Nb3WO6 (R3)

The starting structure is that of V3MoO6 (R3), with V replaced by Nb and Mo replaced by W.

How was it computed?
VASP relaxed the cell in r2SCAN, with PBE PAW potentials (O, Nb_sv, W_sv), a 520 eV cutoff, Gaussian smearing of 0.1 eV. That geometry also served for the hybrid HSE06 (VASP). A copy was also relaxed with the machine-learned potential PET-OMAD-S.

Computing times, on virtual CPUs of a shared Intel Xeon server
Method | k-points | One run
r2SCAN (VASP) | 8×8×8 | not given
r2SCAN (GPAW) | 8×8×8 | 12 min on 8 CPUs
mBEEF (VASP) | 8×8×8 | not given
HSE06 (VASP) | 8×8×8 | not given
PET-OMAD-S | n/a | under 1 s on 1 CPU
One run is the wall time to compute the 10-atom cell from scratch, at fixed geometry with those k-points, plus any analysis of its bands, orbitals and charges, which differs between methods. HSE06 (VASP) takes its exact exchange from every second k-point along each axis.

HSE06 tends to make a metal's bands too wide and its moments too large, so a GGA is often nearer to measurement. The density of states is a broadened average over interpolated bands, and can be 20% or more from the value at the Fermi level itself.

Where are the atoms?
The crystal is trigonal (R3). Its primitive cell in extended XYZ format, in Å:
10
Lattice="2.4298 1.4028 5.5328 -2.4298 1.4028 5.5328 0 -2.8057 5.5328" pbc="T T T"
O -1.628 0.049 9.677
O 0.772 -1.435 9.677
O 0.857 1.386 9.677
O -0.833 1.418 6.913
O -0.812 -1.43 6.913
O 1.645 0.012 6.913
Nb 0 0 11.009
Nb 0 0 13.893
Nb 0 0 5.603
W 0 0 2.717

What does the calculation predict?
Formation energy (eV/atom): r2SCAN gives −2.205
Volume per atom (Å³): r2SCAN gives 11.32, PET-OMAD-S gives 11.12
Bulk modulus (GPa): PET-OMAD-S gives 248
Density of states at E_F (states/eV per atom): r2SCAN gives 0.66, HSE06 gives 0.48

It has no band gap in r2SCAN, and the states at the Fermi level are mainly Nb d and W d. It has none in HSE06 either.

What is known of its stability?
At 0 K, PET-OMAD-S finds no imaginary vibration in a supercell of 80 atoms.